Relaxed structures: Si2GeSn

In Si2GeSn, one Ge atom in 8 was replaced by P, As or Bi. All runs used one cell of 32 atoms, in which the atoms and the lattice relaxed.

Si2GeSn (P-3m1), relaxed in r2SCAN:
{"group": "P-3m1", "cell": {"a": 4.08, "c": 13.427}, "sites": [["Ge", "2d", "1/3", "2/3", 0.3563], ["Si", "2c", 0, 0, 0.4127], ["Si", "2d", "1/3", "2/3", 0.1759], ["Sn", "2c", 0, 0, 0.1048]]}

Si2GeSn (P-3m1), relaxed in PBEsol:
{"group": "P-3m1", "cell": {"a": 4.073, "c": 13.375}, "sites": [["Ge", "2d", "1/3", "2/3", 0.643], ["Si", "2c", 0, 0, 0.4125], ["Si", "2d", "1/3", "2/3", 0.8238], ["Sn", "2c", 0, 0, 0.1047]]}

P substituting for Ge in Si2GeSn (P-3m1), 1 in 8, relaxed in r2SCAN:
{"group": "P3m1", "cell": {"a": 8.174, "c": 13.318}, "sites": [["Ge", "1c", "2/3", "1/3", 0.64], ["Ge", "3d", 0.0019, 0.5009, 0.356], ["Ge", "3d", 0.1665, 0.3329, 0.6426], ["P", "1a", 0, 0, 0.3595], ["Si", "1a", 0, 0, 0.1845], ["Si", "1b", "1/3", "2/3", 0.4126], ["Si", "1b", "1/3", "2/3", 0.588], ["Si", "1c", "2/3", "1/3", 0.8244], ["Si", "3d", 0.0016, 0.5008, 0.1755], ["Si", "3d", 0.1662, 0.3324, 0.8241], ["Si", "3d", 0.3308, 0.1654, 0.5859], ["Si", "3d", 0.3309, 0.1654, 0.4096], ["Sn", "1b", "1/3", "2/3", 0.1034], ["Sn", "1b", "1/3", "2/3", 0.8932], ["Sn", "3d", 0.3317, 0.1659, 0.1083], ["Sn", "3d", 0.3323, 0.1661, 0.8961]]}

P substituting for Ge in Si2GeSn (P-3m1), 1 in 8, relaxed in PBEsol:
{"group": "P3m1", "cell": {"a": 8.153, "c": 13.265}, "sites": [["Ge", "1c", "2/3", "1/3", 0.639], ["Ge", "3d", 0.0023, 0.5012, 0.3565], ["Ge", "3d", 0.1664, 0.3329, 0.6422], ["P", "1a", 0, 0, 0.3604], ["Si", "1a", 0, 0, 0.1852], ["Si", "1b", "1/3", "2/3", 0.4128], ["Si", "1b", "1/3", "2/3", 0.5885], ["Si", "1c", "2/3", "1/3", 0.8239], ["Si", "3d", 0.0019, 0.501, 0.1755], ["Si", "3d", 0.1661, 0.3321, 0.824], ["Si", "3d", 0.33, 0.165, 0.4092], ["Si", "3d", 0.3305, 0.1653, 0.5859], ["Sn", "1b", "1/3", "2/3", 0.1028], ["Sn", "1b", "1/3", "2/3", 0.8928], ["Sn", "3d", 0.3316, 0.1658, 0.1084], ["Sn", "3d", 0.3325, 0.1663, 0.8963]]}

As substituting for Ge in Si2GeSn (P-3m1), 1 in 8, relaxed in r2SCAN:
{"group": "P3m1", "cell": {"a": 8.197, "c": 13.354}, "sites": [["As", "1a", 0, 0, 0.3603], ["Ge", "1c", "2/3", "1/3", 0.6429], ["Ge", "3d", 0.0009, 0.5004, 0.3557], ["Ge", "3d", 0.1666, 0.3332, 0.6424], ["Si", "1a", 0, 0, 0.1783], ["Si", "1b", "1/3", "2/3", 0.4125], ["Si", "1b", "1/3", "2/3", 0.5878], ["Si", "1c", "2/3", "1/3", 0.8256], ["Si", "3d", 0.0006, 0.5003, 0.1752], ["Si", "3d", 0.1665, 0.3329, 0.8239], ["Si", "3d", 0.3332, 0.1666, 0.5874], ["Si", "3d", 0.3421, 0.171, 0.4119], ["Sn", "1b", "1/3", "2/3", 0.1042], ["Sn", "1b", "1/3", "2/3", 0.8936], ["Sn", "3d", 0.3321, 0.1661, 0.8952], ["Sn", "3d", 0.3331, 0.1665, 0.1065]]}

As substituting for Ge in Si2GeSn (P-3m1), 1 in 8, relaxed in PBEsol:
{"group": "P3m1", "cell": {"a": 8.178, "c": 13.3}, "sites": [["As", "1a", 0, 0, 0.3609], ["Ge", "1c", "2/3", "1/3", 0.642], ["Ge", "3d", 0.0017, 0.5008, 0.3561], ["Ge", "3d", 0.1666, 0.3332, 0.642], ["Si", "1a", 0, 0, 0.1783], ["Si", "1b", "1/3", "2/3", 0.4126], ["Si", "1b", "1/3", "2/3", 0.5883], ["Si", "1c", "2/3", "1/3", 0.8253], ["Si", "3d", 0.001, 0.5005, 0.1751], ["Si", "3d", 0.1664, 0.3328, 0.8239], ["Si", "3d", 0.3328, 0.1664, 0.5877], ["Si", "3d", 0.3415, 0.1708, 0.4117], ["Sn", "1b", "1/3", "2/3", 0.1038], ["Sn", "1b", "1/3", "2/3", 0.8934], ["Sn", "3d", 0.3323, 0.1661, 0.8953], ["Sn", "3d", 0.3332, 0.1666, 0.1065]]}

Bi substituting for Ge in Si2GeSn (P-3m1), 1 in 8, relaxed in r2SCAN:
{"group": "P3m1", "cell": {"a": 8.253, "c": 13.445}, "sites": [["Bi", "1a", 0, 0, 0.3604], ["Ge", "1c", "2/3", "1/3", 0.6478], ["Ge", "3d", 0.001, 0.5005, 0.3558], ["Ge", "3d", 0.167, 0.3341, 0.6424], ["Si", "1a", 0, 0, 0.1615], ["Si", "1b", "1/3", "2/3", 0.4124], ["Si", "1b", "1/3", "2/3", 0.5874], ["Si", "1c", "2/3", "1/3", 0.8267], ["Si", "3d", 0.167, 0.334, 0.8237], ["Si", "3d", 0.3375, 0.1687, 0.5909], ["Si", "3d", 0.3645, 0.1822, 0.4173], ["Si", "3d", 0.5002, 0.0004, 0.1753], ["Sn", "1b", "1/3", "2/3", 0.1058], ["Sn", "1b", "1/3", "2/3", 0.8946], ["Sn", "3d", 0.3328, 0.1664, 0.893], ["Sn", "3d", 0.338, 0.169, 0.1027]]}

Bi substituting for Ge in Si2GeSn (P-3m1), 1 in 8, relaxed in PBEsol:
{"group": "P3m1", "cell": {"a": 8.232, "c": 13.388}, "sites": [["Bi", "1a", 0, 0, 0.3614], ["Ge", "1c", "2/3", "1/3", 0.6473], ["Ge", "3d", 0.0022, 0.5011, 0.3559], ["Ge", "3d", 0.167, 0.3341, 0.6418], ["Si", "1a", 0, 0, 0.1619], ["Si", "1b", "1/3", "2/3", 0.4125], ["Si", "1b", "1/3", "2/3", 0.5878], ["Si", "1c", "2/3", "1/3", 0.8268], ["Si", "3d", 0.167, 0.3341, 0.8236], ["Si", "3d", 0.337, 0.1685, 0.5914], ["Si", "3d", 0.3648, 0.1824, 0.4174], ["Si", "3d", 0.5, 0.0001, 0.1751], ["Sn", "1b", "1/3", "2/3", 0.1053], ["Sn", "1b", "1/3", "2/3", 0.8944], ["Sn", "3d", 0.3326, 0.1663, 0.893], ["Sn", "3d", 0.338, 0.169, 0.1027]]}
